Relaxed structures: Hf3TiN4

Biaxial strain was applied to Hf3TiN4 in the (001) plane. Positive strain is tensile. The atoms and the rest of the lattice relaxed, so that the only stress is the imposed one.

Hf3TiN4 (Pm-3m), -1.5% biaxial strain in the (001) plane, relaxed in r2SCAN (VASP):
{"group": "P4/mmm", "cell": {"a": 4.393, "c": 4.491}, "sites": [["Hf", "1b", 0, 0, 0.5], ["Hf", "2f", 0, 0.5, 0], ["N", "1a", 0, 0, 0], ["N", "1c", 0.5, 0.5, 0], ["N", "2e", 0, 0.5, 0.5], ["Ti", "1d", 0.5, 0.5, 0.5]]}

Hf3TiN4 (Pm-3m), -1.5% biaxial strain in the (001) plane, relaxed in PBE (GPAW):
{"group": "P4/mmm", "cell": {"a": 4.425, "c": 4.523}, "sites": [["Hf", "1b", 0, 0, 0.5], ["Hf", "2f", 0, 0.5, 0], ["N", "1a", 0, 0, 0], ["N", "1c", 0.5, 0.5, 0], ["N", "2e", 0, 0.5, 0.5], ["Ti", "1d", 0.5, 0.5, 0.5]]}

Hf3TiN4 (Pm-3m), +1.5% biaxial strain in the (001) plane, relaxed in r2SCAN (VASP):
{"group": "P4/mmm", "cell": {"a": 4.527, "c": 4.427}, "sites": [["Hf", "1b", 0, 0, 0.5], ["Hf", "2f", 0, 0.5, 0], ["N", "1a", 0, 0, 0], ["N", "1c", 0.5, 0.5, 0], ["N", "2e", 0, 0.5, 0.5], ["Ti", "1d", 0.5, 0.5, 0.5]]}

Hf3TiN4 (Pm-3m), +1.5% biaxial strain in the (001) plane, relaxed in PBE (GPAW):
{"group": "P4/mmm", "cell": {"a": 4.56, "c": 4.461}, "sites": [["Hf", "1b", 0, 0, 0.5], ["Hf", "2f", 0, 0.5, 0], ["N", "1a", 0, 0, 0], ["N", "1c", 0.5, 0.5, 0], ["N", "2e", 0, 0.5, 0.5], ["Ti", "1d", 0.5, 0.5, 0.5]]}

Hf3TiN4 (Pm-3m), +3% biaxial strain in the (001) plane, relaxed in r2SCAN (VASP):
{"group": "P4/mmm", "cell": {"a": 4.593, "c": 4.4}, "sites": [["Hf", "1b", 0, 0, 0.5], ["Hf", "2f", 0, 0.5, 0], ["N", "1a", 0, 0, 0], ["N", "1c", 0.5, 0.5, 0], ["N", "2e", 0, 0.5, 0.5], ["Ti", "1d", 0.5, 0.5, 0.5]]}

Hf3TiN4 (Pm-3m), +3% biaxial strain in the (001) plane, relaxed in PBE (GPAW):
{"group": "P4/mmm", "cell": {"a": 4.627, "c": 4.434}, "sites": [["Hf", "1b", 0, 0, 0.5], ["Hf", "2f", 0, 0.5, 0], ["N", "1a", 0, 0, 0], ["N", "1c", 0.5, 0.5, 0], ["N", "2e", 0, 0.5, 0.5], ["Ti", "1d", 0.5, 0.5, 0.5]]}

Hf3TiN4 (Pm-3m), +3% biaxial strain in the (001) plane, relaxed in PBEsol (VASP):
{"group": "P4/mmm", "cell": {"a": 4.569, "c": 4.382}, "sites": [["Hf", "1b", 0, 0, 0.5], ["Hf", "2f", 0, 0.5, 0], ["N", "1a", 0, 0, 0], ["N", "1c", 0.5, 0.5, 0], ["N", "2e", 0, 0.5, 0.5], ["Ti", "1d", 0.5, 0.5, 0.5]]}

Hf3TiN4 (Pm-3m), +3% biaxial strain in the (001) plane, other dimensions held, relaxed in r2SCAN (VASP):
{"group": "P4/mmm", "cell": {"a": 4.593, "c": 4.46}, "sites": [["Hf", "1b", 0, 0, 0.5], ["Hf", "2f", 0, 0.5, 0], ["N", "1a", 0, 0, 0], ["N", "1c", 0.5, 0.5, 0], ["N", "2e", 0, 0.5, 0.5], ["Ti", "1d", 0.5, 0.5, 0.5]]}

Hf3TiN4 (Pm-3m), +3% biaxial strain in the (001) plane, other dimensions held, relaxed in PBE (GPAW):
{"group": "P4/mmm", "cell": {"a": 4.627, "c": 4.493}, "sites": [["Hf", "1b", 0, 0, 0.5], ["Hf", "2f", 0, 0.5, 0], ["N", "1a", 0, 0, 0], ["N", "1c", 0.5, 0.5, 0], ["N", "2e", 0, 0.5, 0.5], ["Ti", "1d", 0.5, 0.5, 0.5]]}
